ErPrCo12P7 (P-6)

The starting structure is that of Pr2Ni12P7 (Pm), with the Pr on one of its sites replaced by Er, and Ni replaced by Co.

Method
VASP relaxed the atoms and the lattice in PBE, with PBE PAW potentials (P, Co, Pr_3, Er_3), a 520 eV cutoff, Gaussian smearing of 0.1 eV and 4×7×4 k-points along the computed cell's own vectors. The spins are collinear and spin–orbit coupling is left out, so no moment has an orbital part. An atom's moment is the part within a sphere round it, so the atoms' moments needn't add up to the cell's. In a test, such moments on V to Ni lay typically 0.2 to 0.4 μB from measured ordered moments. In a test, a search of spin orders like the one below ended with antiparallel spins for three in four known antiferromagnets, and with parallel ones for seven in eight ferromagnets.

Computing times, on virtual CPUs of a shared Intel Xeon server
Method | k-points | Work | Runs | Total CPU time
PBE (VASP) | 4×7×4 | 1 cell of 21 atoms, relaxed | 4 | 7.2 h
A total includes any relaxation, mostly from another method's geometry, and further runs for band edges, spin states, other properties or references, whose cells and meshes can differ.

The 4f electrons of Pr are frozen in the core, as in Pr³⁺, so no computed moment includes theirs. By Hund's rules the free ion has 3.2 μB, from spin and orbit together, and a crystal's field can lower that. The 4f electrons of Er are frozen in the core, as in Er³⁺, so no computed moment includes theirs. By Hund's rules the free ion has 9 μB, from spin and orbit together, and a crystal's field can lower that. The PBE formation energy is against the pure elements, each relaxed by the same method, and has no fitted corrections. In a test on known compounds, such values lay typically 0.05 eV per atom from measured enthalpies, and over 0.18 in one case of ten. It doesn't show whether the crystal is stable against other compounds.

Structure
The crystal is hexagonal, P-6 (No. 174), with a = 9.046 Å, c = 3.604 Å. These and the sites are of the conventional cell, and the computed one has 21 atoms.

Element | Site | Position | Spin moment in PBE, without the 4f electrons of Pr and Er (μB)
P | 3j | 0.1123, 0.4087, 0 | 0.00
P | 3k | 0.3958, 0.2902, 1/2 | 0.00
P | 1a | 0, 0, 0 | −0.02
Co | 3j | 0.0631, 0.6300, 0 | 0.38
Co | 3j | 0.2712, 0.1176, 0 | 0.32
Co | 3k | 0.4315, 0.0459, 1/2 | 0.26
Co | 3k | 0.1280, 0.2303, 1/2 | 0.82
Pr | 1e | 2/3, 1/3, 0 | 0.00
Er | 1d | 1/3, 2/3, 1/2 | 0.00

Results
Property | Method and value
Net spin moment of the 21-atom cell, without the 4f electrons of Pr and Er | PBE gives 5.14 μB
Formation energy | PBE gives −0.778 eV/atom
Volume | PBE gives 12.16 Å³ per atom

In PBE the state given has parallel spins, and no gap or one of under 0.1 eV. Its spins started with sizes of 2.5 μB on Co. The crystal was first relaxed from a start with parallel spins, and two other patterns of signs were then tried at that geometry. The first state is the one given. The nearest other had antiparallel spins that don't cancel, with a net moment of 2.09 μB for this cell, and lay 10 meV per atom of Co above it. An order that wasn't tried may lie lower. The relaxation kept the symmetry of the atoms and their starting spins. Any distortions of under 0.02 Å were then averaged out. The crystal started in the space group Pm and ended in P-6.